Computed properties of Mg2Si2P3Bi (C2)

Mg2Si2P3Bi was modelled from Mg2Si2P3As (C2) by replacing As by Bi.

We optimised the atoms and lattice with plane-wave r2SCAN in our DFT code, keeping the symmetry. We then ran G0W0@LDA (ABINIT) on the result. For comparison we relaxed it with PBEsol (our DFT code).

Computing times, on virtual CPUs of a shared AMD EPYC server
Method | k-points | One run
r2SCAN (our DFT code) | 5×5×5 | 63 s on 1 CPU
PBEsol (our DFT code) | 5×5×5 | 38 s on 1 CPU
r2SCAN+D4 (our DFT code) | 5×5×5 | 33 s on 1 CPU
MS1 (VASP) | 5×5×5 | not given
DD-r2SCANH (VASP) | 3×3×3 | not given
HSE06 (VASP) | 3×3×3 | not given
G0W0@LDA (ABINIT) | 2×2×2 | not given
QSGW (VASP) | 2×2×2 | not given
One run is the wall time to compute the 8-atom cell from scratch, at fixed geometry with those k-points, plus any analysis of its bands, orbitals and charges, which differs between methods. One run of DD-r2SCANH (VASP) leaves out the run for its permittivity. Semilocal runs correct the energies, forces and stresses of HSE06 (VASP) for a coarse k-mesh, and a single run's time leaves them out.

The G0W0@LDA gap is rough, as its k-mesh is coarse. Spin-orbit coupling is left out of the properties listed below, though the crystal holds Bi. The formation energy's elemental references include orthorhombic P.

{"space_group": "C2 (No. 5)", "abc_angstrom": [11.969, 5.852, 6.018], "angles": [90, 118, 90], "sites": [["Mg", "4c", 0.3552, 0.4799, 0.138], ["Si", "4c", 0.3685, 0.029, 0.6018], ["P", "2b", 0, 0.7277, 0.5], ["P", "4c", 0.2521, 0.2717, 0.7036], ["Bi", "2a", 0, 0.2756, 0]]}

At 0 K, r2SCAN finds no imaginary vibration at the zone centre.

Property | r2SCAN | G0W0@LDA | PBEsol
Band gap (eV) | 1.13 | 1.31 | 0.66
Formation energy (eV/atom) | −0.323 | n/a | −0.236
Volume per atom (Å³) | 23.26 | n/a | 23.00
Bulk modulus (GPa) | n/a | n/a | 60
Harmonic-mean electron mass (m_e) | 0.311 | n/a | 0.278
Harmonic-mean hole mass (m_e) | 0.29 | n/a | 0.25

In r2SCAN the gap is direct; the valence edge is mainly P p and Bi p. QSGW tends to overestimate gaps. The self-consistent QSGW in the program VASP gives a band gap of 1.58 eV.